Computed properties of TaPSe (Immm)

This crystal was derived from NbPSe (Immm) by replacing Nb by Ta.

How was it computed?
Structure relaxed by PBEsol in a DFT program. Relaxed separately: the hybrid HSE06, the machine-learned potential SevenNet-0 and r2SCAN.

Computing times, on virtual CPUs of a shared AMD EPYC server
Method | k-points | One run
PBEsol | 11×11×11 | 63 s on 1 CPU
r2SCAN | 11×11×11 | 51 s on 1 CPU
HSE06 | 9×9×9 | 88 s on 8 CPUs
SevenNet-0 | n/a | under 1 s on 1 CPU
One run is the wall time to compute the 6-atom cell from scratch, at fixed geometry with those k-points, plus any analysis of its bands, orbitals and charges, which differs between methods.

The formation energy's elemental references include orthorhombic P. HSE06 tends to make a metal's bands too wide and its moments too large, so a GGA is often nearer to measurement. The density of states is a broadened average over interpolated bands, and can be 20% or more from the value at the Fermi level itself.

Where are the atoms?
The crystal is orthorhombic (Immm). Its primitive cell in extended XYZ format, in Å:
6
Lattice="-3.4209 0 0 0 4.8379 0 1.7104 -2.4189 -6.1541" pbc="T T T"
P 0 1.146 0
P 0 3.692 0
Se 0 2.419 -3.552
Se -1.71 0 -2.602
Ta -1.71 2.419 -1.434
Ta 0 0 -4.72

What does the calculation predict?
Property | Method and value
Formation energy (eV/atom) | PBEsol gives −0.752, HSE06 gives −0.794, SevenNet-0 gives −0.711, r2SCAN gives −0.756
Volume per atom (Å³) | PBEsol gives 16.97, HSE06 gives 17.18, SevenNet-0 gives 17.96, r2SCAN gives 17.53
Bulk modulus (GPa) | PBEsol gives 145, SevenNet-0 gives 133, r2SCAN gives 131
Density of states at E_F (states/eV per atom) | PBEsol gives 0.40, HSE06 gives 0.23, r2SCAN gives 0.32
Shear modulus (GPa) | PBEsol gives 82, SevenNet-0 gives 40, r2SCAN gives 82
Debye temperature from elasticity (K) | PBEsol gives 378, SevenNet-0 gives 271, r2SCAN gives 381
Highest phonon at Γ (cm⁻¹) | PBEsol gives 370, SevenNet-0 gives 386, r2SCAN gives 348

It has no band gap in PBEsol. It has none in HSE06 either.

What is known of its stability?
At 0 K, PBEsol finds no imaginary vibration at the zone centre.